Relaxed structures: Ni2PdSn2

Biaxial strain was applied to Ni2PdSn2 in the (0001) plane. Positive strain is tensile. The atoms and the rest of the lattice relaxed, so that the only stress is the imposed one.

Ni2PdSn2 (P3m1), +0.5% biaxial strain in the (0001) plane, relaxed in r2SCAN (VASP):
{"group": "P3m1", "cell": {"a": 4.249, "c": 5.252}, "sites": [["Ni", "1b", "1/3", "2/3", 0.5094], ["Ni", "1c", "2/3", "1/3", 0.7491], ["Pd", "1b", "1/3", "2/3", 0.0102], ["Sn", "1a", 0, 0, 0.7234], ["Sn", "1c", "2/3", "1/3", 0.2577]]}

Ni2PdSn2 (P3m1), +0.5% biaxial strain in the (0001) plane, relaxed in PBEsol (VASP):
{"group": "P3m1", "cell": {"a": 4.229, "c": 5.216}, "sites": [["Ni", "1b", "1/3", "2/3", 0.5089], ["Ni", "1c", "2/3", "1/3", 0.7498], ["Pd", "1b", "1/3", "2/3", 0.0092], ["Sn", "1a", 0, 0, 0.7248], ["Sn", "1c", "2/3", "1/3", 0.2574]]}

Ni2PdSn2 (P3m1), +1% biaxial strain in the (0001) plane, relaxed in r2SCAN (VASP):
{"group": "P3m1", "cell": {"a": 4.27, "c": 5.238}, "sites": [["Ni", "1b", "1/3", "2/3", 0.5097], ["Ni", "1c", "2/3", "1/3", 0.7489], ["Pd", "1b", "1/3", "2/3", 0.01], ["Sn", "1a", 0, 0, 0.7242], ["Sn", "1c", "2/3", "1/3", 0.2572]]}

Ni2PdSn2 (P3m1), +1% biaxial strain in the (0001) plane, relaxed in PBEsol (VASP):
{"group": "P3m1", "cell": {"a": 4.25, "c": 5.202}, "sites": [["Ni", "1b", "1/3", "2/3", 0.5091], ["Ni", "1c", "2/3", "1/3", 0.7496], ["Pd", "1b", "1/3", "2/3", 0.009], ["Sn", "1a", 0, 0, 0.7255], ["Sn", "1c", "2/3", "1/3", 0.2569]]}

Ni2PdSn2 (P3m1), +1.5% biaxial strain in the (0001) plane, relaxed in r2SCAN (VASP):
{"group": "P3m1", "cell": {"a": 4.291, "c": 5.224}, "sites": [["Ni", "1b", "1/3", "2/3", 0.51], ["Ni", "1c", "2/3", "1/3", 0.7486], ["Pd", "1b", "1/3", "2/3", 0.0099], ["Sn", "1a", 0, 0, 0.7249], ["Sn", "1c", "2/3", "1/3", 0.2567]]}

Ni2PdSn2 (P3m1), +1.5% biaxial strain in the (0001) plane, relaxed in PBEsol (VASP):
{"group": "P3m1", "cell": {"a": 4.271, "c": 5.188}, "sites": [["Ni", "1b", "1/3", "2/3", 0.5093], ["Ni", "1c", "2/3", "1/3", 0.7493], ["Pd", "1b", "1/3", "2/3", 0.0088], ["Sn", "1a", 0, 0, 0.7262], ["Sn", "1c", "2/3", "1/3", 0.2564]]}

Ni2PdSn2 (P3m1), +1.5% biaxial strain in the (0001) plane, other dimensions held, relaxed in r2SCAN (VASP):
{"group": "P3m1", "cell": {"a": 4.291, "c": 5.268}, "sites": [["Ni", "1b", "1/3", "2/3", 0.5101], ["Ni", "1c", "2/3", "1/3", 0.7481], ["Pd", "1b", "1/3", "2/3", 0.0101], ["Sn", "1a", 0, 0, 0.7249], ["Sn", "1c", "2/3", "1/3", 0.2569]]}

Ni2PdSn2 (P3m1), +1.5% biaxial strain in the (0001) plane, other dimensions held, relaxed in PBEsol (VASP):
{"group": "P3m1", "cell": {"a": 4.271, "c": 5.231}, "sites": [["Ni", "1b", "1/3", "2/3", 0.5095], ["Ni", "1c", "2/3", "1/3", 0.7488], ["Pd", "1b", "1/3", "2/3", 0.0089], ["Sn", "1a", 0, 0, 0.7263], ["Sn", "1c", "2/3", "1/3", 0.2565]]}
